Crystal record: In4AlGaF12 (C2/m)

In4AlGaF12 was derived from In2AlF6 (C2/m) by replacing 50% of the Al by Ga in an ordered pattern.

Method
r2SCAN: meta-GGA DFT (VASP), gave the structure
HSE06: hybrid DFT (VASP), at the r2SCAN geometry
PBEsol: plane-wave DFT (VASP), relaxed for itself
PET-MAD-S 1.6: machine-learned potential, relaxed for itself

Computing times, on virtual CPUs of a shared Intel Xeon server
Method | k-points | One run
r2SCAN (VASP) | 6×6×5 | not given
r2SCAN (GPAW) | 6×6×5 | 12 min on 8 CPUs
PBEsol (VASP) | 6×6×5 | not given
HSE06 (VASP) | 3×3×3 | not given
PET-MAD-S 1.6 | n/a | under 1 s on 1 CPU
One run is the wall time to compute the 18-atom cell from scratch, at fixed geometry with those k-points, plus any analysis of its bands, orbitals and charges, which differs between methods.

A machine-learned potential finds that this structure, once disturbed, distorts and gains at least 6 meV per atom.

Structure
data_In4AlGaF12
_symmetry_space_group_name_H-M 'C2/m'
_symmetry_Int_Tables_number 12
_cell_length_a 9.893
_cell_length_b 7.199
_cell_length_c 7.921
_cell_angle_alpha 90
_cell_angle_beta 115.51
_cell_angle_gamma 90
loop_
_atom_site_label
_atom_site_fract_x
_atom_site_fract_y
_atom_site_fract_z
F1 0.3853 0 0.2527
F2 0.1105 0 0.2627
F3 0.1216 0.3276 0.4699
F4 0.3681 0.3243 0.0259
Ga1 0 0 0
Al1 0 0.5 0.5
In1 0.6609 0 0.0344
In2 0.1829 0 0.5553

Al has 6 F at 1.79 to 1.81 Å; In has 5 F at 2.11 to 2.46 Å; Ga has 6 F at 1.89 Å.

Stability
At 0 K, PET-MAD-S 1.6 finds it unstable, with imaginary vibration in a supercell of 72 atoms (down to 50i cm⁻¹).

Properties
Method | Band gap (eV) | Formation energy (eV/atom) | Volume per atom (Å³) | Bulk modulus (GPa)
r2SCAN | 0.13 | −2.749 | 14.14 | n/a
HSE06 | 0.30 | n/a | n/a | n/a
PBEsol | 0.06 | −2.476 | 14.24 | n/a
PET-MAD-S 1.6 | n/a | −2.746 | 14.08 | 62